Tetragonal Ag3Ni3Sn2 from first principles

This crystal was built from Ag3Cu3Sn2 (Pm; itself made from Ag3Sn by substitution) by replacing Cu by Ni.

PBEsol: plane-wave DFT, gave the structure
SevenNet-0: machine-learned potential, relaxed for itself

Computing times, on virtual CPUs of a shared Intel Xeon (Granite Rapids) server
Method | k-points | One run
PBEsol | 7×8×6 | 1.7 min on 2 CPUs
r2SCAN | 7×8×6 | 4 min on 1 CPU
SevenNet-0 | n/a | under 1 s on 1 CPU
One run is the wall time to compute the 8-atom cell from scratch, at fixed geometry with those k-points, plus any analysis of its bands, orbitals and charges, which differs between methods.

The cell's proportions changed by 52% as it relaxed. The density of states is a broadened average over interpolated bands, and can be 20% or more from the value at the Fermi level itself. The properties listed below are for a state with no moment on Ni.

The crystal is tetragonal (P4mm). Its primitive cell in JSON:
{"lattice_angstrom": [[-4.0148, 0.0, -0.0119], [0.0, -4.0148, 0.0], [-0.0224, 0.0, 7.5604]], "species": ["Ni", "Ni", "Ni", "Ag", "Ag", "Ag", "Sn", "Sn"], "fractional": [[0.25, 0.0, 0.4669], [0.75, 0.0, 0.2611], [0.25, 0.5, 0.2611], [0.75, 0.5, 0.0184], [0.75, 0.0, 0.7398], [0.25, 0.5, 0.7398], [0.25, 0.0, 0.0432], [0.75, 0.5, 0.4697]]}

At 0 K, SevenNet-0 finds it unstable, with imaginary vibration in a supercell of 32 atoms (down to 35i cm⁻¹).

Property | Method and value
Formation energy (eV/atom) | PBEsol gives −0.045, SevenNet-0 gives −0.071
Volume per atom (Å³) | PBEsol gives 15.23, SevenNet-0 gives 16.33
Bulk modulus (GPa) | SevenNet-0 gives 97
Density of states at E_F (states/eV per atom) | PBEsol gives 0.61

It has no band gap in PBEsol, and the states at the Fermi level are mainly Ni d.